Relaxed structures: YC2

In YC2, one Y atom in 8 was replaced by Gd, Er or Ta. All runs used one cell of 24 atoms, in which the atoms and the lattice relaxed.

YC2 (I4/mmm), relaxed in BEEF-vdW (VASP):
{"group": "I4/mmm", "cell": {"a": 3.686, "c": 6.209}, "sites": [["C", "4e", 0, 0, 0.3953], ["Y", "2a", 0, 0, 0]]}

Gd substituting for Y in YC2 (I4/mmm), 1 in 8, spin-polarized, relaxed in PBEsol (our DFT code):
{"group": "I4/mmm", "cell": {"a": 7.256, "c": 12.323}, "sites": [["C", "4e", 0, 0, 0.1986], ["C", "4e", 0, 0, 0.304], ["C", "8g", 0, 0.5, 0.1973], ["C", "16m", 0.2488, 0.2488, 0.4473], ["Gd", "2a", 0, 0, 0], ["Y", "2b", 0, 0, 0.5], ["Y", "4c", 0, 0.5, 0], ["Y", "8f", 0.25, 0.25, 0.25]]}

Gd substituting for Y in YC2 (I4/mmm), 1 in 8, spin-polarized, relaxed in BEEF-vdW (VASP):
{"group": "I4/mmm", "cell": {"a": 7.391, "c": 12.439}, "sites": [["C", "4e", 0, 0, 0.1997], ["C", "4e", 0, 0, 0.3041], ["C", "8g", 0, 0.5, 0.1977], ["C", "16m", 0.2483, 0.2483, 0.4477], ["Gd", "2a", 0, 0, 0], ["Y", "2b", 0, 0, 0.5], ["Y", "4c", 0, 0.5, 0], ["Y", "8f", 0.25, 0.25, 0.25]]}

Gd substituting for Y in YC2 (I4/mmm), 1 in 8, spin-polarized, relaxed in r2SCAN (our DFT code):
{"group": "I4/mmm", "cell": {"a": 7.362, "c": 12.396}, "sites": [["C", "4e", 0, 0, 0.1993], ["C", "4e", 0, 0, 0.3035], ["C", "8g", 0, 0.5, 0.1979], ["C", "16m", 0.2488, 0.2488, 0.4479], ["Gd", "2a", 0, 0, 0], ["Y", "2b", 0, 0, 0.5], ["Y", "4c", 0, 0.5, 0], ["Y", "8f", 0.25, 0.25, 0.25]]}

Gd substituting for Y in YC2 (I4/mmm), 1 in 8, spin-polarized, relaxed in HSE06 (our DFT code):
{"group": "I4/mmm", "cell": {"a": 7.347, "c": 12.353}, "sites": [["C", "4e", 0, 0, 0.1996], ["C", "4e", 0, 0, 0.3037], ["C", "8g", 0, 0.5, 0.1979], ["C", "16m", 0.2487, 0.2487, 0.4479], ["Gd", "2a", 0, 0, 0], ["Y", "2b", 0, 0, 0.5], ["Y", "4c", 0, 0.5, 0], ["Y", "8f", 0.25, 0.25, 0.25]]}

Ta substituting for Y in YC2 (I4/mmm), 1 in 8, relaxed in PBEsol (our DFT code):
{"group": "I4/mmm", "cell": {"a": 7.118, "c": 12.184}, "sites": [["C", "4e", 0, 0, 0.1807], ["C", "4e", 0, 0, 0.2883], ["C", "8g", 0, 0.5, 0.1965], ["C", "16m", 0.2362, 0.2362, 0.0537], ["Ta", "2a", 0, 0, 0], ["Y", "2b", 0, 0, 0.5], ["Y", "4c", 0, 0.5, 0], ["Y", "8f", 0.25, 0.25, 0.25]]}

Ta substituting for Y in YC2 (I4/mmm), 1 in 8, relaxed in LDA (GPAW):
{"group": "I4/mmm", "cell": {"a": 7.033, "c": 12.091}, "sites": [["C", "4e", 0, 0, 0.181], ["C", "4e", 0, 0, 0.2886], ["C", "8g", 0, 0.5, 0.1965], ["C", "16m", 0.2366, 0.2366, 0.0538], ["Ta", "2a", 0, 0, 0], ["Y", "2b", 0, 0, 0.5], ["Y", "4c", 0, 0.5, 0], ["Y", "8f", 0.25, 0.25, 0.25]]}

Ta substituting for Y in YC2 (I4/mmm), 1 in 8, relaxed in BEEF-vdW (VASP):
{"group": "I4/mmm", "cell": {"a": 7.244, "c": 12.288}, "sites": [["C", "4e", 0, 0, 0.1811], ["C", "4e", 0, 0, 0.2879], ["C", "8g", 0, 0.5, 0.197], ["C", "16m", 0.2382, 0.2382, 0.0533], ["Ta", "2a", 0, 0, 0], ["Y", "2b", 0, 0, 0.5], ["Y", "4c", 0, 0.5, 0], ["Y", "8f", 0.25, 0.25, 0.25]]}

Ta substituting for Y in YC2 (I4/mmm), 1 in 8, relaxed in r2SCAN (our DFT code):
{"group": "I4/mmm", "cell": {"a": 7.221, "c": 12.244}, "sites": [["C", "4e", 0, 0, 0.1805], ["C", "4e", 0, 0, 0.2871], ["C", "8g", 0, 0.5, 0.1971], ["C", "16m", 0.2373, 0.2373, 0.0531], ["Ta", "2a", 0, 0, 0], ["Y", "2b", 0, 0, 0.5], ["Y", "4c", 0, 0.5, 0], ["Y", "8f", 0.25, 0.25, 0.25]]}

Ta substituting for Y in YC2 (I4/mmm), 1 in 8, relaxed in HSE06 (our DFT code):
{"group": "I4/mmm", "cell": {"a": 7.202, "c": 12.198}, "sites": [["C", "4e", 0, 0, 0.1809], ["C", "4e", 0, 0, 0.2873], ["C", "8g", 0, 0.5, 0.1971], ["C", "16m", 0.2365, 0.2365, 0.0531], ["Ta", "2a", 0, 0, 0], ["Y", "2b", 0, 0, 0.5], ["Y", "4c", 0, 0.5, 0], ["Y", "8f", 0.25, 0.25, 0.25]]}
